Relaxed structures: AlBAsSb

One point defect at a time was put into AlBAsSb: As vacancy; B-on-Al antisite; H interstitial. The perfect cell has 28 atoms. Its lattice was held, and the atoms relaxed.

A neutral As vacancy in AlBAsSb (R3m), 28-atom cell, spin-polarized, relaxed in PBE (VASP):
{"group": "R3", "cell": {"a": 10.274, "c": 19.464}, "sites": [["Al", "3a", 0, 0, 0.3715], ["Al", "9b", 0.0363, 0.8486, 0.0347], ["Al", "9b", 0.1477, 0.4223, 0.3693], ["As", "9b", 0.0613, 0.8085, 0.6565], ["As", "9b", 0.1447, 0.4162, 0.9906], ["B", "3a", 0, 0, 0.8766], ["B", "9b", 0.0497, 0.8088, 0.5483], ["B", "9b", 0.1442, 0.428, 0.8828], ["Sb", "3a", 0, 0, 0.5115], ["Sb", "9b", 0.048, 0.812, 0.1757], ["Sb", "9b", 0.1431, 0.4299, 0.5091]]}

A neutral B-on-Al antisite in AlBAsSb (R3m), 28-atom cell, relaxed in PBE (VASP):
{"group": "R3", "cell": {"a": 10.274, "c": 19.464}, "sites": [["Al", "9b", 0.0501, 0.8062, 0.8931], ["Al", "9b", 0.144, 0.4234, 0.228], ["As", "3a", 0, 0, 0.8477], ["As", "9b", 0.0531, 0.816, 0.5107], ["As", "9b", 0.1619, 0.4537, 0.8519], ["B", "3a", 0, 0, 0.223], ["B", "3a", 0, 0, 0.7398], ["B", "9b", 0.0483, 0.8115, 0.4014], ["B", "9b", 0.147, 0.4349, 0.7421], ["Sb", "3a", 0, 0, 0.3538], ["Sb", "9b", 0.0461, 0.809, 0.0329], ["Sb", "9b", 0.1399, 0.4294, 0.3683]]}

A neutral H interstitial in AlBAsSb (R3m), 28-atom cell, spin-polarized, relaxed in PBE (VASP):
29
Lattice="5.8248 -1.121 -6.4879 3.8832 4.4839 6.4879 1.9416 -5.6049 6.4879" pbc="T T T"
B 5.877 -3.427 -2.284
B 7.844 0.038 -2.283
B 4.198 -0.188 -2.2
As 5.882 -3.392 -0.178
As 7.824 -0.01 -0.182
As 3.975 -0.057 -0.139
Al 1.99 -1.15 0.719
Al 7.81 -4.52 0.766
Al 5.906 -1.158 0.772
Al 7.833 2.224 0.759
Sb 3.376 -4.187 3.223
Sb 1.925 -1.065 3.434
Sb 3.933 2.242 3.409
Sb 7.873 -4.506 3.472
Sb 9.663 -1.163 3.451
Sb 5.832 -1.149 3.453
Sb 7.866 2.156 3.455
H 5.171 -5.237 3.791
B 5.86 1.114 4.143
B 7.741 -2.277 4.233
B 3.837 -2.157 4.195
As 5.834 1.112 6.231
As 3.899 -2.258 6.287
As 7.804 -2.28 6.331
Al 7.768 0.002 7.127
Al 5.841 -3.394 7.2
Al 3.931 -0.021 7.233
B 5.754 -1.145 10.681
As 5.873 -1.139 12.773
